Crystal record: BaTeSe2 (P4mm)

The starting structure is a calculated one from the Alexandria database (agm003191597).

Method
PBEsol: plane-wave DFT (VASP), gave the structure
HSE06: hybrid DFT (VASP), relaxed for itself
PET-OMat-S: machine-learned potential, relaxed for itself
r2SCAN: meta-GGA DFT (GPAW), relaxed for itself

Computing times, on virtual CPUs of a shared Intel Xeon server
Method | k-points | One run
PBEsol (VASP) | 9×7×7 | not given
r2SCAN (GPAW) | 9×7×7 | 2.9 min on 4 CPUs
HSEsol (VASP) | 8×6×6 | not given
HSE06 (VASP) | 8×6×6 | not given
RPA@r2SCAN (VASP) | n/a | not given
PET-OMat-S | n/a | under 1 s on 1 CPU
One run is the wall time to compute the 4-atom cell from scratch, at fixed geometry with those k-points, plus any analysis of its bands, orbitals and charges, which differs between methods. HSEsol (VASP) takes its exact exchange from every second k-point along each axis. HSE06 (VASP) takes its exact exchange from every second k-point along each axis. The RPA's time for a cell covers about twenty starts of its program, on the primitive cell and several k-meshes, which count as one run.

PBEsol: This metal's shear constants change too much with the k-mesh or smearing to give. HSE06 tends to make a metal's bands too wide and its moments too large, so a GGA is often nearer to measurement. The density of states is a broadened average over interpolated bands, and can be 20% or more from the value at the Fermi level itself. A review of the runs doubts the density of states, as the k-mesh, or the interpolation on it, may be too coarse.

Properties
Method | Formation energy (eV/atom) | Volume per atom (Å³) | Bulk modulus (GPa) | Density of states at E_F (states/eV per atom)
PBEsol | −1.075 | 30.35 | n/a | 0.02
HSE06 | −1.125 | 31.57 | n/a | 0.08
PET-OMat-S | −1.040 | 32.54 | 37 | n/a
r2SCAN | −1.209 | 31.91 | n/a | 0.01

It has no band gap in PBEsol, and the states at the Fermi level are mainly Te p and Se p. It has none in HSEsol or HSE06 either. With 11×9×9 k-points in place of 9×7×7, PBEsol gives a density of states at E_F of 0.07 states/eV per atom.

Stability
At 0 K, PET-OMat-S finds no imaginary vibration in a supercell of 64 atoms. The RPA's numerical error is about 5 meV per atom in a crystal with a clear gap and 15 in one without, or at times three times that, so it doesn't resolve smaller differences. In RPA@r2SCAN (VASP), at the PBEsol geometry and so with some strain energy, this crystal's formation energy from the elements is −1.167 eV/atom.

Structure
The crystal is tetragonal (P4mm). Its primitive cell in POSCAR format:
BaTeSe2
1.0
4.2441 0 0.016
0 5.3485 0
-0.0201 0 5.3484
Se Te Ba
2 1 1
Direct
0.4938 0 0.4862
0.4938 0.5 0.9862
0.6576 0.5 0.4862
0.9996 0 0.9862